Relaxed structures: LuCu2In

Hydrostatic pressure was applied to LuCu2In. The atoms and the lattice relaxed at each pressure.

LuCu2In (Fm-3m), at 5 GPa, relaxed in PBE (VASP):
{"group": "Fm-3m", "cell": {"a": 6.465}, "sites": [["Cu", "8c", 0.25, 0.25, 0.25], ["In", "4a", 0, 0, 0], ["Lu", "4b", 0, 0, 0.5]]}

LuCu2In (Fm-3m), at 5 GPa, relaxed in PBEsol (SIESTA):
{"group": "Fm-3m", "cell": {"a": 6.358}, "sites": [["Cu", "8c", 0.25, 0.25, 0.25], ["In", "4a", 0, 0, 0], ["Lu", "4b", 0, 0, 0.5]]}

LuCu2In (Fm-3m), at 10 GPa, relaxed in PBE (VASP):
{"group": "Fm-3m", "cell": {"a": 6.378}, "sites": [["Cu", "8c", 0.25, 0.25, 0.25], ["In", "4a", 0, 0, 0], ["Lu", "4b", 0, 0, 0.5]]}

LuCu2In (Fm-3m), at 10 GPa, relaxed in PBEsol (SIESTA):
{"group": "Fm-3m", "cell": {"a": 6.284}, "sites": [["Cu", "8c", 0.25, 0.25, 0.25], ["In", "4a", 0, 0, 0], ["Lu", "4b", 0, 0, 0.5]]}

LuCu2In (Fm-3m), at 15 GPa, relaxed in PBE (VASP):
{"group": "Fm-3m", "cell": {"a": 6.305}, "sites": [["Cu", "8c", 0.25, 0.25, 0.25], ["In", "4a", 0, 0, 0], ["Lu", "4b", 0, 0, 0.5]]}

LuCu2In (Fm-3m), at 15 GPa, relaxed in PBEsol (GPAW):
{"group": "Fm-3m", "cell": {"a": 6.217}, "sites": [["Cu", "8c", 0.25, 0.25, 0.25], ["In", "4a", 0, 0, 0], ["Lu", "4b", 0, 0, 0.5]]}

LuCu2In (Fm-3m), at 15 GPa, relaxed in r2SCAN (VASP):
{"group": "Fm-3m", "cell": {"a": 6.26}, "sites": [["Cu", "8c", 0.25, 0.25, 0.25], ["In", "4a", 0, 0, 0], ["Lu", "4b", 0, 0, 0.5]]}
